Relaxed structures: SbOF

In SbOF, one F atom in 8 was replaced by S or Se. All runs used one cell of 24 atoms, in which the atoms and the lattice relaxed.

S substituting for F in SbOF (Pnma), 1 in 8, spin-polarized, relaxed in PBE+D3(BJ) (VASP):
24
Lattice="-0.0517 4.1133 5.6085 -0.0517 -4.1133 5.6085 8.8564 0 -0.0809" pbc="T T T"
Sb 5.006 1.023 1.645
O 4.795 -1.028 2.314
F 6.789 1.063 2.531
F 1.934 -1.028 3.193
O 3.9 1.025 3.352
Sb 3.745 -1.028 4.054
Sb 8.304 3.085 4.182
Sb 8.188 -1.028 4.263
O 8.432 -3.084 4.905
O 8.432 1.028 4.905
F 6.417 -1.028 5.217
S 6.172 3.085 5.43
O 0.644 3.085 5.948
F 2.461 -2.994 5.97
F 2.461 0.937 5.97
O 0.412 -1.028 6.068
Sb 0.606 -3.094 6.73
Sb 0.606 1.037 6.73
Sb 4.954 1.034 7.254
O 4.73 -1.028 7.868
F 6.737 0.994 8.14
F 1.892 -1.028 8.422
O 3.849 1.031 8.961
Sb 3.571 -1.028 9.583

Se substituting for F in SbOF (Pnma), 1 in 8, spin-polarized, relaxed in PBE+D3(BJ) (VASP):
24
Lattice="-0.1087 4.119 5.6721 -0.1087 -4.119 5.6721 8.955 0 -0.1705" pbc="T T T"
Sb 4.997 1.037 1.679
O 4.778 -1.03 2.325
F 6.769 1.079 2.585
F 1.92 -1.03 3.223
O 3.876 1.026 3.374
Sb 3.736 -1.03 4.069
Sb 8.239 -1.03 4.19
O 8.544 -3.091 4.799
O 8.544 1.031 4.799
F 6.492 -1.03 5.176
Se 6.232 3.089 5.478
O 0.673 3.089 5.93
F 2.439 -2.967 6.03
F 2.439 0.907 6.03
O 0.356 -1.03 6.098
Sb 0.57 -3.101 6.736
Sb 0.57 1.042 6.736
Sb 4.889 1.022 7.351
O 4.649 -1.03 7.957
F 6.661 0.98 8.257
F 1.814 -1.03 8.473
O 3.767 1.033 9.046
Sb 3.477 -1.03 9.665
Sb 8.313 -1.03 9.749
